Crystal record: LiAuGe2 (P-6m2)

This crystal was derived from LiAuC2 (P-6m2) by replacing C by Ge.

We optimised the atoms and lattice with plane-wave r2SCAN in our DFT code, keeping the symmetry. We then ran mBJ+SOC (VASP) on the result. For comparison we relaxed it with the hybrid HSE06 (our DFT code) and PBEsol (VASP).

Computing times, on virtual CPUs of a shared AMD EPYC server
Method | k-points | One run
r2SCAN (our DFT code) | 8×8×5 | 26 s on 1 CPU
r2SCAN (GPAW) | 8×8×5 | not given
PBEsol (VASP) | 8×8×5 | not given
mBJ+SOC (VASP) | 8×8×5 | not given
HSEsol (our DFT code) | 4×4×3 | 37 s on 1 CPU
HSE06 (our DFT code) | 4×4×3 | 37 s on 1 CPU
One run is the wall time to compute the 4-atom cell from scratch, at fixed geometry with those k-points, plus any analysis of its bands, orbitals and charges, which differs between methods. Semilocal runs correct the energies, forces and stresses of HSEsol (our DFT code) and HSE06 (our DFT code) for a coarse k-mesh, and a single run's time leaves them out.

A machine-learned potential finds that this structure, once disturbed, distorts and gains at least 575 meV per atom. The HSE06 k-mesh is coarse, which can put its gap about 0.1 eV off.

The crystal is hexagonal (P-6m2). Its primitive cell in JSON:
{"lattice_angstrom": [[4.7144, 0.0, 0.0], [-2.3572, 4.0828, 0.0], [0.0, 0.0, 6.8923]], "species": ["Li", "Ge", "Ge", "Au"], "fractional": [[0.0, 0.0, 0.0], [0.3333, 0.6667, 0.1552], [0.3333, 0.6667, 0.8448], [0.3333, 0.6667, 0.5]]}

Li has 6 Ge at 2.92 Å.

At 0 K, r2SCAN finds it unstable, with imaginary vibration at the zone centre (down to 66i cm⁻¹). In r2SCAN it is unstable against its elements.

Property | r2SCAN | HSE06 | PBEsol | mBJ+SOC
Band gap (eV) | 0.00 | 0.28 | 0.00 | 0.17
Formation energy (eV/atom) | 0.449 | 0.439 | 0.522 | n/a
Volume per atom (Å³) | 33.17 | 34.11 | 31.31 | n/a
Highest TO phonon at Γ (cm⁻¹) | 429 | n/a | 400 | n/a

It has no band gap in r2SCAN. LDA in the program Quantum ESPRESSO disagrees on the volume per atom, giving 28.46 Å³. Local-orbital LDA in the program SIESTA disagrees on the formation energy, giving 0.661 eV/atom.